Tetragonal NbPd from first principles

The starting structure is a calculated one from the Alexandria database (agm002166839).

We optimised the atoms and lattice with plane-wave r2SCAN in VASP, keeping the symmetry. We then ran RPA@r2SCAN (VASP) on the result. For comparison we relaxed it with the hybrid HSE06 (VASP) and the machine-learned potential MACE-MPA-0.

Computing times, on virtual CPUs of a shared AMD EPYC server
Method | k-points | One run
r2SCAN (VASP) | 13×13×9 | not given
r2SCAN-L (VASP) | 13×13×9 | not given
LAK (VASP) | 13×13×9 | not given
HSE06 (VASP) | 12×12×8 | not given
RPA@r2SCAN (VASP) | n/a | not given
MACE-MPA-0 | n/a | under 1 s on 1 CPU
PBEsol+DMFT (w2dynamics) | 22×22×14 | 16 min on 8 CPUs
One run is the wall time to compute the 2-atom cell from scratch, at fixed geometry with those k-points, plus any analysis of its bands, orbitals and charges, which differs between methods. HSE06 (VASP) takes its exact exchange from every second k-point along each axis. The RPA's time for a cell covers about twenty starts of its program, on the primitive cell and several k-meshes, which count as one run. DMFT's k-points and times are for primitive cells, which can have fewer atoms, and one run covers its bands and all the iterations of its loop.

The RPA's numerical error is about 5 meV per atom in a crystal with a clear gap and 15 in one without, or at times three times that, so it doesn't resolve smaller differences. Optical values are for the mean permittivity over polarisations, from direct transitions, broadened by 0.1 eV or more, and lack excitons, local fields and phonons. They have a k-mesh of their own (34×34×24), which can leave them a few per cent off. Free electrons have Gaussian fillings of 0.2 eV here, and an assumed damping of 0.1 eV. In tests on known metals, the reflectance of orange or red light was typically 5 points off, but up to 30 in coloured ones such as copper and gold. In tests on known crystals, the index and extinction at 193 nm were typically 0.1 off, and at times 0.6. The Fermi velocity is from interpolated bands, which at times puts it 10 to 20% too low. HSE06 tends to make a metal's bands too wide and its moments too large, so a GGA is often nearer to measurement. The density of states is a broadened average over interpolated bands, and can be 20% or more from the value at the Fermi level itself.

Tetragonal, P4/mmm (No. 123), with a = 2.797 Å, c = 4.113 Å
Nb 1a (0, 0, 0)
Pd 1d (1/2, 1/2, 1/2)

Formation energy (eV/atom): r2SCAN gives −0.317, HSE06 gives −0.371, RPA@r2SCAN gives −0.338, MACE-MPA-0 gives −0.314
Volume per atom (Å³): r2SCAN gives 16.09, HSE06 gives 15.90, MACE-MPA-0 gives 16.37
Reflectance at 589 nm (%): r2SCAN gives 69.3
Refractive index at 589 nm: r2SCAN gives 2.18
Extinction coefficient at 193 nm: r2SCAN gives 2.46
Bulk modulus (GPa): MACE-MPA-0 gives 190
Density of states at E_F (states/eV per atom): r2SCAN gives 0.75, HSE06 gives 0.58
Highest phonon at Γ (cm⁻¹): MACE-MPA-0 gives 194
Mean Fermi velocity (10⁵ m/s): r2SCAN gives 5.4, HSE06 gives 7.4

It has no band gap in r2SCAN, and the states at the Fermi level are mainly Nb d and Pd d. It has none in HSE06 either. Dynamical mean-field theory (PBEsol+DMFT in w2dynamics; U = 3 eV and J = 0.48 eV on Nb d; U = 5.1 eV and J = 0.7 eV on Pd d) describes the paramagnet at 600 K. Such results depend on U and J. The paramagnet is a Fermi liquid. It has a mass enhancement of 1.1 and no large unscreened d moment.

At 0 K, PBEsol in the program VASP finds no imaginary vibration at the zone centre.